Computed properties of AgCuIn2S4 (P1)

This crystal was modelled from AgCuIn2S4 (I-42m) by rearranging the Cu and In atoms into a pattern of space group P1.

Method
Structure relaxed by r2SCAN in the program VASP. Also run on that structure: the hybrid HSE06 (VASP). Relaxed separately: PBEsol (VASP).

Computing times, on virtual CPUs of a shared Intel Xeon server
Method | k-points | One run
r2SCAN (VASP) | 4×4×3 | not given
r2SCAN (GPAW) | 4×4×3 | 26 min on 8 CPUs
PBEsol (VASP) | 4×4×3 | not given
HSE06 (VASP) | 2×2×2 | not given
HSEsol (VASP) | 2×2×2 | not given
One run is the wall time to compute the 16-atom cell from scratch, at fixed geometry with those k-points, plus any analysis of its bands, orbitals and charges, which differs between methods.

The formation energy's elemental references include the S8 molecule.

Structure
The crystal is triclinic (P1). Its primitive cell in extended XYZ format, in Å:
16
Lattice="-2.8483 -2.8393 -5.6411 -2.8477 -2.8471 5.6447 -5.6924 5.6827 -0.0042" pbc="T T T"
S -7.129 1.644 -1.446
S -4.291 -1.421 4.244
S -9.719 1.458 1.403
S -4.294 1.434 1.413
S -4.149 -1.516 -1.322
S -7.195 1.321 4.11
S -7.24 4.135 1.328
S -7.204 -1.372 1.55
Cu -8.521 2.748 -0.033
Cu -5.784 2.858 -2.846
In -8.561 -2.721 0.011
In -5.602 -2.837 -2.815
In -5.661 -2.987 2.702
In -8.559 0.134 -2.693
Ag -8.423 2.814 -5.46
Ag -5.856 -0.042 -0.157

In has 4 S at 2.42 to 2.59 Å; Cu has 4 S at 2.27 to 2.35 Å; Ag has 4 S at 2.47 to 2.66 Å.

Properties
Method | Band gap (eV) | Formation energy (eV/atom) | Volume per atom (Å³)
r2SCAN | 0.00 | −0.575 | 22.83
HSE06 | 0.56 | n/a | n/a
PBEsol | n/a | −0.438 | 22.25

It has no band gap in r2SCAN.

Stability
At 0 K, the machine-learned potential MACE-MPA-0 finds no imaginary vibration in a supercell of 32 atoms. In r2SCAN another ordering, of space group Fmm2, lies 33 meV/atom lower.